Relaxed structures: MnFeNi2

Films of MnFeNi2 with (100) faces were cut to different thicknesses. Each has the bulk's composition, and bare surfaces. The in-plane lattice was held at the bulk's, and all atoms relaxed.

MnFeNi2 (I-4m2), spin-polarized, not the ground state, relaxed in PBEsol (Quantum ESPRESSO):
{"group": "I-4m2", "cell": {"a": 3.471, "c": 6.809}, "sites": [["Fe", "2a", 0, 0, 0], ["Mn", "2d", 0, 0.5, 0.75], ["Ni", "2b", 0, 0, 0.5], ["Ni", "2c", 0, 0.5, 0.25]]}

The (100) surface of MnFeNi2 (I-4m2), 3.5 Å film, spin-polarized, not the ground state, relaxed in PBEsol (Quantum ESPRESSO):
8
Lattice="3.4713 0 0 0 6.809 0 0 0 14.7465" pbc="T T F"
Mn 0 5.259 6.073
Fe 1.736 3.133 6.464
Ni 1.736 0.186 6.669
Ni 0 1.636 6.861
Ni 1.736 5.04 7.885
Ni 0 3.59 8.078
Fe 0 6.537 8.283
Mn 1.736 1.855 8.674

The (100) surface of MnFeNi2 (I-4m2), 5.2 Å film, spin-polarized, not the ground state, relaxed in PBEsol (Quantum ESPRESSO):
12
Lattice="3.4713 0 0 0 6.809 0 0 0 16.493" pbc="T T F"
Mn 0 5.16 6.315
Fe 1.736 3.3 6.449
Ni 1.736 0.034 6.536
Ni 0 1.7 6.515
Mn 1.736 1.769 8.247
Ni 0 3.435 8.247
Ni 1.736 5.079 8.247
Fe 0 6.778 8.247
Ni 1.736 0.034 9.957
Ni 0 1.7 9.978
Fe 1.736 3.3 10.044
Mn 0 5.16 10.178

The (100) surface of MnFeNi2 (I-4m2), 7.0 Å film, spin-polarized, not the ground state, relaxed in PBEsol (Quantum ESPRESSO):
16
Lattice="3.4713 0 0 0 6.809 0 0 0 18.2395" pbc="T T F"
Mn 0 5.165 6.222
Fe 1.736 3.279 6.44
Ni 1.736 0.059 6.466
Ni 0 1.702 6.478
Ni 1.736 5.102 8.142
Ni 0 3.405 8.214
Fe 0 6.807 8.179
Mn 1.736 1.718 8.281
Ni 1.736 0 10.026
Mn 0 5.122 9.959
Ni 0 1.697 10.097
Fe 1.736 3.402 10.061
Ni 0 3.464 11.773
Ni 1.736 5.107 11.762
Fe 0 6.684 11.799
Mn 1.736 1.76 12.017
